Relaxed structures: AuIn2

In AuIn2, every In atom was replaced by Al or Ga. Each began in the structure of AuIn2, and the atoms and the lattice relaxed within its symmetry.

AuIn2 (Fm-3m), relaxed in RPBE+D3 (GPAW):
{"group": "Fm-3m", "cell": {"a": 6.66}, "sites": [["Au", "4a", 0, 0, 0], ["In", "8c", 0.25, 0.25, 0.25]]}

AuAl2 (Fm-3m), relaxed in RPBE+D3 (GPAW):
{"group": "Fm-3m", "cell": {"a": 6.012}, "sites": [["Al", "8c", 0.25, 0.25, 0.25], ["Au", "4a", 0, 0, 0]]}

AuGa2 (Fm-3m), relaxed in RPBE+D3 (GPAW):
{"group": "Fm-3m", "cell": {"a": 6.154}, "sites": [["Au", "4a", 0, 0, 0], ["Ga", "8c", 0.25, 0.25, 0.25]]}

AuAl2 (Fm-3m), held on the lattice of AuIn2, relaxed in RPBE+D3 (GPAW):
{"group": "Fm-3m", "cell": {"a": 6.66}, "sites": [["Al", "8c", 0.25, 0.25, 0.25], ["Au", "4a", 0, 0, 0]]}

AuAl2 (Fm-3m), held on the lattice of AuIn2, relaxed in WC (SIESTA):
{"group": "Fm-3m", "cell": {"a": 6.581}, "sites": [["Al", "8c", 0.25, 0.25, 0.25], ["Au", "4a", 0, 0, 0]]}
